Relaxed structures: Nb2Pt3S6Se4

One point defect at a time was put into Nb2Pt3S6Se4: S vacancy (site 1 of 6); S vacancy (site 3 of 6); Pt-on-S antisite (site 3 of 6). The perfect cell has 45 atoms. Its lattice was held, and the atoms relaxed.

Nb2Pt3S6Se4 (P3m1), relaxed in rVV10:
{"group": "P3m1", "cell": {"a": 3.602, "c": 27.916}, "sites": [["Nb", "1a", 0, 0, 0.2089], ["Nb", "1a", 0, 0, 0.995], ["Pt", "1a", 0, 0, 0.4124], ["Pt", "1a", 0, 0, 0.5945], ["Pt", "1a", 0, 0, 0.7892], ["S", "1b", "1/3", "2/3", 0.3673], ["S", "1b", "1/3", "2/3", 0.5496], ["S", "1b", "1/3", "2/3", 0.9424], ["S", "1c", "2/3", "1/3", 0.0476], ["S", "1c", "2/3", "1/3", 0.4572], ["S", "1c", "2/3", "1/3", 0.6396], ["Se", "1b", "1/3", "2/3", 0.1499], ["Se", "1b", "1/3", "2/3", 0.7378], ["Se", "1c", "2/3", "1/3", 0.2678], ["Se", "1c", "2/3", "1/3", 0.8408]]}

A neutral S vacancy (site 1 of 6) in Nb2Pt3S6Se4 (P3m1), 45-atom cell, relaxed in r2SCAN+D3(BJ):
{"group": "P31m", "cell": {"a": 6.126, "c": 28.043}, "sites": [["Nb", "3c", 0, 0.3337, 0.2086], ["Nb", "3c", 0, 0.4002, 0.9983], ["Pt", "3c", 0, 0.3333, 0.4114], ["Pt", "3c", 0, 0.3333, 0.5943], ["Pt", "3c", 0, 0.3339, 0.7906], ["S", "1a", 0, 0, 0.3673], ["S", "1a", 0, 0, 0.5505], ["S", "2b", "1/3", "2/3", 0.3673], ["S", "2b", "1/3", "2/3", 0.5504], ["S", "2b", "1/3", "2/3", 0.9415], ["S", "3c", 0, 0.6667, 0.4552], ["S", "3c", 0, 0.6668, 0.6383], ["S", "3c", 0, 0.7047, 0.0452], ["Se", "1a", 0, 0, 0.1511], ["Se", "1a", 0, 0, 0.7411], ["Se", "2b", "1/3", "2/3", 0.1504], ["Se", "2b", "1/3", "2/3", 0.7405], ["Se", "3c", 0, 0.6667, 0.2663], ["Se", "3c", 0, 0.6689, 0.8409]]}

A neutral S vacancy (site 1 of 6) in Nb2Pt3S6Se4 (P3m1), 45-atom cell, relaxed in rVV10:
{"group": "P31m", "cell": {"a": 6.24, "c": 27.916}, "sites": [["Nb", "3c", 0, 0.5988, 0.9977], ["Nb", "3c", 0, 0.6667, 0.2092], ["Pt", "3c", 0, 0.6659, 0.7896], ["Pt", "3c", 0, 0.6667, 0.5945], ["Pt", "3c", 0, 0.6667, 0.4122], ["S", "1a", 0, 0, 0.3671], ["S", "1a", 0, 0, 0.5496], ["S", "2b", "1/3", "2/3", 0.3671], ["S", "2b", "1/3", "2/3", 0.5496], ["S", "2b", "1/3", "2/3", 0.94], ["S", "3c", 0, 0.2943, 0.0451], ["S", "3c", 0, 0.3332, 0.6396], ["S", "3c", 0, 0.3333, 0.457], ["Se", "1a", 0, 0, 0.1505], ["Se", "1a", 0, 0, 0.7387], ["Se", "2b", "1/3", "2/3", 0.1498], ["Se", "2b", "1/3", "2/3", 0.738], ["Se", "3c", 0, 0.3302, 0.8413], ["Se", "3c", 0, 0.3336, 0.2679]]}

A neutral S vacancy (site 3 of 6) in Nb2Pt3S6Se4 (P3m1), 45-atom cell, relaxed in r2SCAN+D3(BJ):
{"group": "P31m", "cell": {"a": 6.126, "c": 28.043}, "sites": [["Nb", "3c", 0, 0.6655, 0.9968], ["Nb", "3c", 0, 0.6685, 0.2112], ["Pt", "3c", 0, 0.6662, 0.5904], ["Pt", "3c", 0, 0.6666, 0.7899], ["Pt", "3c", 0, 0.6731, 0.4107], ["S", "1a", 0, 0, 0.0488], ["S", "1a", 0, 0, 0.6341], ["S", "2b", "1/3", "2/3", 0.0489], ["S", "2b", "1/3", "2/3", 0.4548], ["S", "2b", "1/3", "2/3", 0.6345], ["S", "3c", 0, 0.3266, 0.3689], ["S", "3c", 0, 0.331, 0.5463], ["S", "3c", 0, 0.3331, 0.9449], ["Se", "1a", 0, 0, 0.2697], ["Se", "1a", 0, 0, 0.84], ["Se", "2b", "1/3", "2/3", 0.2686], ["Se", "2b", "1/3", "2/3", 0.8401], ["Se", "3c", 0, 0.3332, 0.7397], ["Se", "3c", 0, 0.3338, 0.1532]]}

A neutral S vacancy (site 3 of 6) in Nb2Pt3S6Se4 (P3m1), 45-atom cell, relaxed in rVV10:
{"group": "P31m", "cell": {"a": 6.24, "c": 27.916}, "sites": [["Nb", "3c", 0, 0.33, 0.211], ["Nb", "3c", 0, 0.3453, 0.9958], ["Pt", "3c", 0, 0.3266, 0.4122], ["Pt", "3c", 0, 0.3334, 0.7883], ["Pt", "3c", 0, 0.3339, 0.5918], ["S", "1a", 0, 0, 0.0467], ["S", "1a", 0, 0, 0.6364], ["S", "2b", "1/3", "2/3", 0.0493], ["S", "2b", "1/3", "2/3", 0.4571], ["S", "2b", "1/3", "2/3", 0.637], ["S", "3c", 0, 0.6689, 0.9433], ["S", "3c", 0, 0.669, 0.5467], ["S", "3c", 0, 0.6754, 0.3693], ["Se", "1a", 0, 0, 0.271], ["Se", "1a", 0, 0, 0.84], ["Se", "2b", "1/3", "2/3", 0.2696], ["Se", "2b", "1/3", "2/3", 0.8401], ["Se", "3c", 0, 0.6659, 0.152], ["Se", "3c", 0, 0.6669, 0.7369]]}

A neutral Pt-on-S antisite (site 3 of 6) in Nb2Pt3S6Se4 (P3m1), 45-atom cell, relaxed in r2SCAN+D3(BJ):
{"group": "P31m", "cell": {"a": 6.126, "c": 28.043}, "sites": [["Nb", "3c", 0, 0.6657, 0.9959], ["Nb", "3c", 0, 0.6669, 0.2126], ["Pt", "1a", 0, 0, 0.4746], ["Pt", "3c", 0, 0.6658, 0.5869], ["Pt", "3c", 0, 0.6667, 0.4174], ["Pt", "3c", 0, 0.6667, 0.7863], ["S", "1a", 0, 0, 0.0479], ["S", "1a", 0, 0, 0.6304], ["S", "2b", "1/3", "2/3", 0.048], ["S", "2b", "1/3", "2/3", 0.4605], ["S", "2b", "1/3", "2/3", 0.6309], ["S", "3c", 0, 0.3191, 0.5416], ["S", "3c", 0, 0.3253, 0.3739], ["S", "3c", 0, 0.3331, 0.9439], ["Se", "1a", 0, 0, 0.2704], ["Se", "1a", 0, 0, 0.8365], ["Se", "2b", "1/3", "2/3", 0.2704], ["Se", "2b", "1/3", "2/3", 0.8366], ["Se", "3c", 0, 0.3329, 0.7361], ["Se", "3c", 0, 0.3334, 0.1546]]}

A neutral Pt-on-S antisite (site 3 of 6) in Nb2Pt3S6Se4 (P3m1), 45-atom cell, relaxed in rVV10:
{"group": "P31m", "cell": {"a": 6.24, "c": 27.916}, "sites": [["Nb", "3c", 0, 0.3332, 0.2113], ["Nb", "3c", 0, 0.3464, 0.995], ["Pt", "1a", 0, 0, 0.4747], ["Pt", "3c", 0, 0.3333, 0.7865], ["Pt", "3c", 0, 0.3334, 0.4158], ["Pt", "3c", 0, 0.3339, 0.5904], ["S", "1a", 0, 0, 0.0456], ["S", "1a", 0, 0, 0.6353], ["S", "2b", "1/3", "2/3", 0.0485], ["S", "2b", "1/3", "2/3", 0.4601], ["S", "2b", "1/3", "2/3", 0.6352], ["S", "3c", 0, 0.6691, 0.9424], ["S", "3c", 0, 0.6749, 0.3714], ["S", "3c", 0, 0.681, 0.5439], ["Se", "1a", 0, 0, 0.2703], ["Se", "1a", 0, 0, 0.8381], ["Se", "2b", "1/3", "2/3", 0.2703], ["Se", "2b", "1/3", "2/3", 0.8383], ["Se", "3c", 0, 0.6669, 0.1522], ["Se", "3c", 0, 0.6673, 0.735]]}
